Relaxed structures: YGe2NbO8

A uniaxial stress strained YGe2NbO8 along [100]. Positive strain is tensile. The atoms and the rest of the lattice relaxed, so that the only stress is the imposed one.

YGe2NbO8 (I-4), -2% uniaxial strain along [100], relaxed in PBEsol (VASP):
{"group": "C2", "cell": {"a": 6.801, "b": 10.746, "c": 4.766, "beta": 133.89}, "sites": [["Ge", "2a", 0, 0.0016, 0], ["Ge", "2b", 0, 0.2451, 0.5], ["Nb", "2b", 0, 0.7518, 0.5], ["O", "4c", 0.1587, 0.9111, 0.8935], ["O", "4c", 0.1859, 0.3237, 0.4152], ["O", "4c", 0.2252, 0.6766, 0.0359], ["O", "4c", 0.2417, 0.5899, 0.5746], ["Y", "2a", 0, 0.4988, 0]]}

YGe2NbO8 (I-4), -1% uniaxial strain along [100], relaxed in PBEsol (VASP):
{"group": "C2", "cell": {"a": 6.84, "b": 10.712, "c": 4.814, "beta": 134.46}, "sites": [["Ge", "2a", 0, 0.2478, 0], ["Ge", "2b", 0, 0.0008, 0.5], ["Nb", "2a", 0, 0.7508, 0], ["O", "4c", 0.1597, 0.911, 0.3954], ["O", "4c", 0.1867, 0.3237, 0.9152], ["O", "4c", 0.2268, 0.6764, 0.5386], ["O", "4c", 0.2388, 0.5895, 0.0752], ["Y", "2b", 0, 0.4994, 0.5]]}

YGe2NbO8 (I-4), +1% uniaxial strain along [100], relaxed in PBEsol (VASP):
{"group": "C2", "cell": {"a": 6.884, "b": 10.652, "c": 4.845, "beta": 134.48}, "sites": [["Ge", "2a", 0, 0.9992, 0], ["Ge", "2b", 0, 0.752, 0.5], ["Nb", "2b", 0, 0.2493, 0.5], ["O", "4c", 0.1585, 0.0887, 0.8931], ["O", "4c", 0.1869, 0.6762, 0.416], ["O", "4c", 0.2279, 0.3237, 0.0397], ["O", "4c", 0.2374, 0.4109, 0.5754], ["Y", "2a", 0, 0.5006, 0]]}

YGe2NbO8 (I-4), +2% uniaxial strain along [100], relaxed in PBEsol (VASP):
{"group": "C2", "cell": {"a": 6.891, "b": 10.625, "c": 4.826, "beta": 133.96}, "sites": [["Ge", "2a", 0, 0.9984, 0], ["Ge", "2b", 0, 0.7539, 0.5], ["Nb", "2b", 0, 0.2485, 0.5], ["O", "4c", 0.1563, 0.0883, 0.8892], ["O", "4c", 0.1863, 0.6761, 0.4164], ["O", "4c", 0.2276, 0.3236, 0.0387], ["O", "4c", 0.2384, 0.411, 0.575], ["Y", "2a", 0, 0.5011, 0]]}

YGe2NbO8 (I-4), +2% uniaxial strain along [100], other dimensions held, relaxed in PBEsol (VASP):
{"group": "C2", "cell": {"a": 6.947, "b": 10.68, "c": 4.863, "beta": 134.43}, "sites": [["Ge", "2a", 0, 0.9994, 0], ["Ge", "2b", 0, 0.7516, 0.5], ["Nb", "2b", 0, 0.2492, 0.5], ["O", "4c", 0.1573, 0.0881, 0.8909], ["O", "4c", 0.187, 0.6769, 0.4159], ["O", "4c", 0.2277, 0.3229, 0.0398], ["O", "4c", 0.2367, 0.4117, 0.5759], ["Y", "2a", 0, 0.5007, 0]]}
